Crystal record: Cr3Fe5 (Cmmm)

Cr3Fe5 was built from Cr3Ni5 (Cmmm) by replacing Ni by Fe.

The geometry is from PBEsol (VASP, 500 eV cutoff) under symmetry constraints. Values from the machine-learned potential PET-OMat-S and LDA (Quantum ESPRESSO) follow a separate relaxation.

Computing times, on virtual CPUs of a shared Intel Xeon server
Method | k-points | One run
PBEsol (VASP) | 7×7×10 | not given
LDA (Quantum ESPRESSO) | 7×7×10 | 5.1 min on 16 CPUs
revTPSS (VASP) | 7×7×10 | not given
PET-OMat-S | n/a | under 1 s on 1 CPU
PBEsol+DMFT (w2dynamics) | 12×8×8 | not given
One run is the wall time to compute the 8-atom cell from scratch, at fixed geometry with those k-points, plus any analysis of its bands, orbitals and charges, which differs between methods. DMFT's k-points and times are for primitive cells, which can have fewer atoms, and one run covers its bands and all the iterations of its loop.

The density of states is a broadened average over interpolated bands, and can be 20% or more from the value at the Fermi level itself. The spins were started parallel, and another order may lie lower.

Property | Method and value
Formation energy (eV/atom) | PET-OMat-S gives 0.114
Spin moment per atom (μB) | LDA gives 0.14
Volume per atom (Å³) | PET-OMat-S gives 10.95
Bulk modulus (GPa) | PET-OMat-S gives 115
Density of states at E_F (states/eV per atom) | LDA gives 1.36

The force field MEAM disagrees on the bulk modulus, giving 177 GPa. Dynamical mean-field theory (PBEsol+DMFT in w2dynamics; U = 4.5 eV and J = 0.7 eV on Cr d; U = 6.6 eV and J = 0.82 eV on Fe d) describes the paramagnet at 600 K. Such results depend on U and J. The paramagnet is a Fermi liquid. It has a mass enhancement of 1.7 and no large unscreened d moment.

At 0 K, PET-OMat-S finds no imaginary vibration in a supercell of 64 atoms. In PBEsol it is unstable against its elements.

The crystal is orthorhombic (Cmmm). Its primitive cell in fractional coordinates:
a, b, c = 4.916, 4.916, 3.469 Å; α, β, γ = 90°, 90°, 89.9°
Cr 0 0 0
Cr 0.2547 0.2547 0.5
Cr 0.7453 0.7453 0.5
Fe 0.5 0.5 0
Fe 0 0.5 0
Fe 0.5 0 0
Fe 0.7488 0.2512 0.5
Fe 0.2512 0.7488 0.5